Relaxed structures: HfSiSe

Biaxial strain was applied to HfSiSe in the (001) plane. Positive strain is tensile. The atoms and the rest of the lattice relaxed, so that the only stress is the imposed one.

HfSiSe (P4/nmm), -2% biaxial strain in the (001) plane, relaxed in PBEsol (GPAW):
{"group": "P4/nmm", "origin": 2, "cell": {"a": 3.516, "c": 8.367}, "sites": [["Hf", "2c", 0.25, 0.25, 0.7457], ["Se", "2c", 0.25, 0.25, 0.3809], ["Si", "2a", 0.25, 0.75, 0]]}

HfSiSe (P4/nmm), -1% biaxial strain in the (001) plane, relaxed in PBEsol (GPAW):
{"group": "P4/nmm", "origin": 2, "cell": {"a": 3.552, "c": 8.282}, "sites": [["Hf", "2c", 0.25, 0.25, 0.744], ["Se", "2c", 0.25, 0.25, 0.3812], ["Si", "2a", 0.25, 0.75, 0]]}

HfSiSe (P4/nmm), +1% biaxial strain in the (001) plane, relaxed in PBEsol (GPAW):
{"group": "P4/nmm", "origin": 2, "cell": {"a": 3.623, "c": 8.132}, "sites": [["Hf", "2c", 0.25, 0.25, 0.7415], ["Se", "2c", 0.25, 0.25, 0.3806], ["Si", "2a", 0.25, 0.75, 0]]}

HfSiSe (P4/nmm), +2% biaxial strain in the (001) plane, relaxed in PBEsol (GPAW):
{"group": "P4/nmm", "origin": 2, "cell": {"a": 3.659, "c": 8.08}, "sites": [["Hf", "2c", 0.25, 0.25, 0.7406], ["Se", "2c", 0.25, 0.25, 0.3805], ["Si", "2a", 0.25, 0.75, 0]]}

HfSiSe (P4/nmm), +2% biaxial strain in the (001) plane, other dimensions held, relaxed in PBEsol (GPAW):
{"group": "P4/nmm", "origin": 2, "cell": {"a": 3.659, "c": 8.206}, "sites": [["Hf", "2c", 0.25, 0.25, 0.7423], ["Se", "2c", 0.25, 0.25, 0.3796], ["Si", "2a", 0.25, 0.75, 0]]}
